Monoclinic Cu2As2O7 from first principles

The starting structure is that of Cu2P2O7 (C2), with P replaced by As.

How was it computed?
Structure relaxed by PBE in a DFT program. Relaxed separately: the machine-learned potential SevenNet-l3i5.

Computing times, on virtual CPUs of a shared Intel Xeon (Granite Rapids) server
Method | k-points | One run
PBE | 6×6×7 | 1.7 min on 6 CPUs
SevenNet-l3i5 | n/a | under 1 s on 1 CPU
One run is the wall time to compute the 11-atom cell from scratch, at fixed geometry with those k-points, plus any analysis of its bands, orbitals and charges, which differs between methods.

PBE often misses the gap of magnetic compounds like this one. Bulk Cu2As2O7 was computed with parallel spins. At its relaxed geometry under PBE, the lower of two antiparallel starts ends about 50 meV per magnetic atom lower, so the moment, gap and stability given are not the ground state's.

Where are the atoms?
The crystal is monoclinic (C2). Its primitive cell in JSON:
{"lattice_angstrom": [[1.4882, -4.1741, 3.4798], [1.4882, 4.1741, 3.4798], [-5.0241, 0.0, 0.0]], "species": ["O", "O", "O", "O", "O", "O", "O", "Cu", "Cu", "As", "As"], "fractional": [[0.6057, 0.6101, 0.2648], [0.3899, 0.3943, 0.7352], [0.3656, 0.0458, 0.195], [0.0123, 0.3581, 0.2497], [0.6419, 0.9877, 0.7503], [0.9542, 0.6344, 0.805], [0.0594, 0.9406, 0.5], [0.31, 0.69, 0.0], [0.6816, 0.3184, 0.0], [0.8112, 0.7989, 0.5915], [0.2011, 0.1888, 0.4085]]}

What is known of its stability?
At 0 K, SevenNet-l3i5 finds no imaginary vibration in a supercell of 22 atoms.

What does the calculation predict?
Property | Method and value
Formation energy (eV/atom) | PBE gives −0.900, SevenNet-l3i5 gives −0.900
Spin moment per atom (μB) | PBE gives 0.16
Volume per atom (Å³) | PBE gives 13.27, SevenNet-l3i5 gives 13.18
Bulk modulus (GPa) | SevenNet-l3i5 gives 56

It has no band gap in PBE, and the states at the Fermi level are mainly Cu d and O p.